Cubic Pd6AlIn from first principles

Pd6AlIn was derived from Pd3In (Pm-3m) by making a 1 + 1 superlattice of In and Al (111) planes.

Structure relaxed by r2SCAN in our DFT code. Relaxed separately: the hybrid HSE06 (our DFT code), PBEsol (our DFT code) and the machine-learned potential PET-OMat-S.

Computing times, on virtual CPUs of a shared AMD EPYC server
Method | k-points | One run
r2SCAN (our DFT code) | 8×8×8 | 38 s on 1 CPU
r2SCAN (VASP) | 8×8×8 | not given
PBEsol (our DFT code) | 8×8×8 | 19 s on 1 CPU
r2SCAN+rVV10 (VASP) | 8×8×8 | not given
OFR2 (VASP) | 8×8×8 | not given
HSE06 (our DFT code) | 8×8×8 | 35 s on 8 CPUs
PET-OMat-S | n/a | under 1 s on 1 CPU
One run is the wall time to compute the 8-atom cell from scratch, at fixed geometry with those k-points, plus any analysis of its bands, orbitals and charges, which differs between methods.

HSE06 tends to make a metal's bands too wide and its moments too large, so a GGA is often nearer to measurement. The density of states is a broadened average over interpolated bands, and can be 20% or more from the value at the Fermi level itself. The k-mesh alone can make changes of about 3% in the density of states, so its trend here is hardly resolved.

The crystal is cubic (Fm-3m). Its primitive cell in extended XYZ format, in Å:
8
Lattice="5.5701 0 0 -2.7851 4.8239 0 2.7851 -1.608 4.548" pbc="T T T"
Pd 1.393 2.412 0
Pd 1.393 -0.804 2.274
Pd 2.785 0 0
Pd 0 1.608 2.274
Pd -1.393 2.412 0
Pd 4.178 -0.804 2.274
Al 0 0 0
In 2.785 1.608 2.274

Property | Method and value
Formation energy (eV/atom) | r2SCAN gives −0.525, HSE06 gives −0.660, PBEsol gives −0.519, PET-OMat-S gives −0.513
Volume per atom (Å³) | r2SCAN gives 15.28, HSE06 gives 15.31, PBEsol gives 14.98, PET-OMat-S gives 15.68
Bulk modulus (GPa) | PBEsol gives 182, PET-OMat-S gives 144
Density of states within 0.4 eV of E_F (states/eV per atom) | r2SCAN gives 0.70, HSE06 gives 0.54, PBEsol gives 0.76
Shear modulus (GPa) | PBEsol gives 54, PET-OMat-S gives 37
Debye temperature from elasticity (K) | PBEsol gives 303, PET-OMat-S gives 256

It has no band gap in r2SCAN, and the states at the Fermi level are mainly Pd d. It has none in HSE06 either.

At 0 K, PBEsol finds a vibration that is very soft or unstable.